Orthorhombic CoMoSi4 from first principles

This crystal was derived from WMoSi4 (Cmme; itself made from WSi2 by substitution) by replacing W by Nb, then replacing Nb by Co.

Method
PBE: plane-wave DFT (GPAW), gave the structure
MACE-MPA-0: machine-learned potential, relaxed for itself

Computing times, on virtual CPUs of a shared server
Method | k-points | One run
PBE (GPAW) | 8×8×3 | 3.5 min on 4 CPUs
r2SCAN (VASP) | 8×8×3 | not given
MACE-MPA-0 | n/a | under 1 s on 1 CPU
One run is the wall time to compute the 12-atom cell from scratch, at fixed geometry with those k-points, plus any analysis of its bands, orbitals and charges, which differs between methods.

A machine-learned potential finds that this structure, once disturbed, distorts and gains at least 57 meV per atom. The density of states is a broadened average over interpolated bands, and can be 20% or more from the value at the Fermi level itself. The properties listed below are for a state with no moment on Co.

Properties
Property | PBE | MACE-MPA-0
Formation energy (eV/atom) | −0.225 | −0.254
Volume per atom (Å³) | 12.89 | 12.70
Density of states within 0.4 eV of E_F (states/eV per atom) | 0.47 | n/a

It has no band gap in PBE.

Stability
At 0 K, MACE-MPA-0 finds it unstable, with imaginary vibration at the zone centre (down to 39i cm⁻¹).

Structure
Orthorhombic, Cmme (No. 67), with a = 4.523 Å, b = 7.727 Å, c = 8.855 Å
Si 8m (0, 0.090, 0.387), 8m (0, 0.584, 0.129)
Mo 4g (0, 1/4, 0.129)
Co 4g (0, 1/4, 0.641)